Relaxed structures: Ag3Al5

One point defect at a time was put into Ag3Al5: Al vacancy (site 3 of 5); Al vacancy (site 5 of 5). The perfect cell has 32 atoms. Its lattice was held, and the atoms relaxed.

Ag3Al5 (P1), relaxed in r2SCAN:
32
Lattice="-0.4588 -5.8451 4.996 0.4588 -5.8451 -4.996 8.9529 1.4613 -0.0203" pbc="T T T"
Ag 0.463 -5.844 -4.983
Al 4.864 -4.384 -3.746
Ag 2.652 -5.846 -3.081
Ag 9.142 -5.845 -2.491
Ag 9.142 -2.923 -2.491
Al 6.901 -7.305 -1.875
Al 6.901 -4.382 -1.875
Al 6.901 -1.46 -1.875
Al 4.631 -8.767 -1.22
Al 4.631 -5.845 -1.22
Al 4.631 -2.922 -1.22
Al 2.299 -10.23 -0.618
Al 2.299 -7.307 -0.618
Al 2.299 -4.385 -0.618
Al 2.299 -1.462 -0.618
Ag 0.004 -8.767 0.013
Ag 0.004 -5.844 0.013
Ag 0.004 -2.922 0.013
Al 6.688 -8.768 0.633
Al 6.688 -5.845 0.633
Al 6.688 -2.923 0.633
Al 6.688 0 0.633
Al 4.405 -7.307 1.25
Al 4.405 -4.384 1.25
Al 4.405 -1.462 1.25
Ag 2.193 -8.768 1.915
Ag 2.193 -5.846 1.915
Ag 2.193 -2.923 1.915
Ag 8.683 -5.845 2.505
Ag 8.683 -2.923 2.505
Al 6.442 -4.382 3.121
Al 4.172 -5.845 3.776

Ag3Al5 (P1), relaxed in PBEsol:
32
Lattice="-0.4563 -5.8588 4.9931 0.4563 -5.8588 -4.9931 8.8719 1.4647 -0.0232" pbc="T T T"
Ag 0.458 -5.858 -4.978
Al 4.811 -4.394 -3.747
Ag 2.628 -5.86 -3.082
Ag 9.069 -5.859 -2.494
Ag 9.069 -2.93 -2.494
Al 6.857 -7.322 -1.873
Al 6.857 -4.393 -1.873
Al 6.857 -1.464 -1.873
Al 4.586 -8.788 -1.221
Al 4.586 -5.858 -1.221
Al 4.586 -2.929 -1.221
Al 2.254 -10.254 -0.624
Al 2.254 -7.324 -0.624
Al 2.254 -4.395 -0.624
Al 2.254 -1.466 -0.624
Ag 0.002 -8.787 0.015
Ag 0.002 -5.858 0.015
Ag 0.002 -2.928 0.015
Al 6.64 -8.788 0.635
Al 6.64 -5.859 0.635
Al 6.64 -2.93 0.635
Al 6.64 0 0.635
Al 4.355 -7.324 1.246
Al 4.355 -4.394 1.246
Al 4.355 -1.465 1.246
Ag 2.172 -8.789 1.911
Ag 2.172 -5.86 1.911
Ag 2.172 -2.93 1.911
Ag 8.613 -5.859 2.499
Ag 8.613 -2.93 2.499
Al 6.401 -4.393 3.121
Al 4.13 -5.858 3.772

Ag3Al5 (P1), relaxed in r2SCAN+D4+SOC:
32
Lattice="-0.4555 -5.8155 4.9706 0.4555 -5.8155 -4.9706 8.9218 1.4539 -0.0172" pbc="T T T"
Ag 0.46 -5.814 -4.957
Al 4.847 -4.362 -3.727
Ag 2.641 -5.816 -3.064
Ag 9.109 -5.815 -2.476
Ag 9.109 -2.908 -2.476
Al 6.875 -7.268 -1.862
Al 6.875 -4.361 -1.862
Al 6.875 -1.453 -1.862
Al 4.615 -8.723 -1.213
Al 4.615 -5.815 -1.213
Al 4.615 -2.908 -1.213
Al 2.29 -10.178 -0.614
Al 2.29 -7.271 -0.614
Al 2.29 -4.363 -0.614
Al 2.29 -1.455 -0.614
Ag 0.004 -8.722 0.013
Ag 0.004 -5.814 0.013
Ag 0.004 -2.907 0.013
Al 6.664 -8.723 0.632
Al 6.664 -5.815 0.632
Al 6.664 -2.908 0.632
Al 6.664 0 0.632
Al 4.391 -7.27 1.243
Al 4.391 -4.362 1.243
Al 4.391 -1.454 1.243
Ag 2.186 -8.724 1.906
Ag 2.186 -5.816 1.906
Ag 2.186 -2.908 1.906
Ag 8.654 -5.815 2.495
Ag 8.654 -2.908 2.495
Al 6.419 -4.361 3.109
Al 4.16 -5.815 3.757

A neutral Al vacancy (site 3 of 5) in Ag3Al5 (P1), 32-atom cell, relaxed in r2SCAN:
31
Lattice="-0.4588 -5.8451 4.996 0.4588 -5.8451 -4.996 8.9529 1.4613 -0.0203" pbc="T T T"
Ag 0.46 -5.835 -4.98
Al 4.858 -4.386 -3.732
Ag 2.655 -5.856 -3.082
Ag 9.154 -5.819 -2.486
Ag 9.164 -2.919 -2.488
Al 6.894 -7.293 -1.866
Al 6.928 -4.374 -1.865
Al 6.891 -1.482 -1.855
Al 4.622 -8.77 -1.213
Al 4.62 -5.81 -1.223
Al 4.614 -2.956 -1.216
Al 2.294 -10.231 -0.607
Al 2.294 -7.257 -0.631
Al 2.279 -1.52 -0.622
Ag 0.008 -8.76 0.013
Ag 0.04 -5.843 0.028
Ag 0.016 -2.934 0.028
Al 6.672 -8.758 0.63
Al 6.699 -5.85 0.64
Al 6.709 -2.925 0.632
Al 6.684 0.002 0.627
Al 4.401 -7.28 1.234
Al 4.386 -4.387 1.194
Al 4.402 -1.484 1.234
Ag 2.192 -8.753 1.923
Ag 2.201 -5.833 1.907
Ag 2.193 -2.935 1.901
Ag 8.689 -5.869 2.525
Ag 8.7 -2.927 2.499
Al 6.43 -4.386 3.112
Al 4.167 -5.848 3.784

A neutral Al vacancy (site 3 of 5) in Ag3Al5 (P1), 32-atom cell, relaxed in PBEsol:
31
Lattice="-0.4563 -5.8588 4.9931 0.4563 -5.8588 -4.9931 8.8719 1.4647 -0.0232" pbc="T T T"
Ag 0.457 -5.851 -4.98
Al 4.808 -4.395 -3.74
Ag 2.633 -5.868 -3.092
Ag 9.081 -5.833 -2.494
Ag 0.229 -4.392 -2.464
Al 6.853 -7.306 -1.862
Al 6.889 -4.383 -1.867
Al 6.853 -1.49 -1.855
Al 4.575 -8.785 -1.21
Al 4.567 -5.812 -1.223
Al 4.561 -2.972 -1.217
Al 2.25 -10.255 -0.612
Al 2.247 -7.244 -0.634
Al 2.231 -1.55 -0.623
Ag 0.012 -8.775 0.013
Ag 0.035 -5.851 0.03
Ag 0.013 -2.949 0.031
Al 6.638 -8.776 0.633
Al 6.651 -5.86 0.64
Al 6.657 -2.935 0.633
Al 6.644 -0.002 0.622
Al 4.351 -7.298 1.235
Al 4.311 -4.397 1.183
Al 4.349 -1.486 1.235
Ag 2.173 -8.774 1.911
Ag 2.174 -5.85 1.916
Ag 2.169 -2.94 1.912
Ag 8.617 -5.884 2.517
Ag 8.623 -2.933 2.498
Al 6.388 -4.399 3.108
Al 4.121 -5.871 3.781

A neutral Al vacancy (site 5 of 5) in Ag3Al5 (P1), 32-atom cell, relaxed in r2SCAN:
31
Lattice="-0.4588 -5.8451 4.996 0.4588 -5.8451 -4.996 8.9529 1.4613 -0.0203" pbc="T T T"
Ag 9.395 -4.38 -4.983
Al 4.874 -4.383 -3.708
Ag 2.612 -5.852 -3.088
Ag 9.097 -5.832 -2.489
Ag 9.096 -2.934 -2.488
Al 6.903 -7.305 -1.864
Al 6.906 -1.461 -1.863
Al 4.666 -5.799 -1.268
Al 4.669 -2.971 -1.261
Al 4.635 -8.769 -1.208
Al 2.297 -10.23 -0.595
Al 2.294 -7.279 -0.641
Al 2.278 -4.392 -0.615
Al 2.305 -1.479 -0.629
Ag 8.947 -7.277 -0.015
Ag -0.002 -5.846 0.021
Ag 0.003 -2.948 0.018
Al 6.703 -5.822 0.598
Al 6.705 -2.941 0.609
Al 6.684 -8.784 0.662
Al 6.69 0.018 0.664
Al 4.417 -7.301 1.233
Al 4.417 -4.384 1.219
Al 4.415 -1.466 1.234
Ag 2.165 -8.759 1.899
Ag 2.203 -5.85 1.93
Ag 2.192 -2.923 1.925
Ag 8.683 -5.844 2.526
Ag 8.694 -2.928 2.524
Al 6.446 -4.383 3.117
Al 4.183 -5.851 3.787

A neutral Al vacancy (site 5 of 5) in Ag3Al5 (P1), 32-atom cell, relaxed in PBEsol:
31
Lattice="-0.4563 -5.8588 4.9931 0.4563 -5.8588 -4.9931 8.8719 1.4647 -0.0232" pbc="T T T"
Ag 9.311 -4.391 -4.986
Al 4.821 -4.392 -3.705
Ag 2.592 -5.868 -3.091
Ag 9.033 -5.843 -2.486
Ag 9.032 -2.946 -2.485
Al 6.863 -7.311 -1.868
Al 6.865 -1.475 -1.867
Al 4.626 -5.807 -1.275
Al 4.627 -2.982 -1.268
Al 4.592 -8.784 -1.201
Al 2.251 -10.253 -0.597
Al 2.249 -7.297 -0.645
Al 2.234 -4.402 -0.62
Al 2.256 -1.483 -0.634
Ag 8.862 -7.302 -0.014
Ag 0.002 -5.86 0.018
Ag -0.002 -2.948 0.021
Al 6.659 -5.828 0.584
Al 6.661 -2.958 0.594
Al 6.638 -8.809 0.678
Al 6.642 0.025 0.683
Al 4.365 -7.312 1.23
Al 4.362 -4.394 1.219
Al 4.364 -1.477 1.229
Ag 2.143 -8.776 1.896
Ag 2.179 -5.863 1.932
Ag 2.17 -2.932 1.924
Ag 8.605 -5.859 2.514
Ag 8.618 -2.934 2.513
Al 6.404 -4.393 3.116
Al 4.143 -5.869 3.793

A neutral Al vacancy (site 5 of 5) in Ag3Al5 (P1), 32-atom cell, relaxed in r2SCAN+D4+SOC:
31
Lattice="-0.4555 -5.8155 4.9706 0.4555 -5.8155 -4.9706 8.9218 1.4539 -0.0172" pbc="T T T"
Ag 9.361 -4.357 -4.955
Al 4.856 -4.362 -3.688
Ag 2.602 -5.822 -3.071
Ag 9.063 -5.8 -2.471
Ag 9.062 -2.921 -2.47
Al 6.879 -7.265 -1.852
Al 6.882 -1.456 -1.851
Al 4.65 -5.771 -1.259
Al 4.655 -2.957 -1.254
Al 4.619 -8.724 -1.2
Al 2.288 -10.18 -0.592
Al 2.283 -7.244 -0.636
Al 2.269 -4.369 -0.611
Al 2.297 -1.471 -0.624
Ag 8.916 -7.243 -0.009
Ag 8.917 -4.362 0.003
Ag 0.004 -2.93 0.02
Al 6.68 -5.793 0.596
Al 6.682 -2.926 0.605
Al 6.661 -8.741 0.665
Al 6.667 0.018 0.665
Al 4.402 -7.264 1.227
Al 4.402 -4.361 1.215
Al 4.401 -1.459 1.228
Ag 2.159 -8.715 1.891
Ag 2.195 -5.82 1.917
Ag 2.184 -2.906 1.917
Ag 8.655 -5.814 2.516
Ag 8.666 -2.912 2.513
Al 6.425 -4.36 3.103
Al 4.17 -5.822 3.768
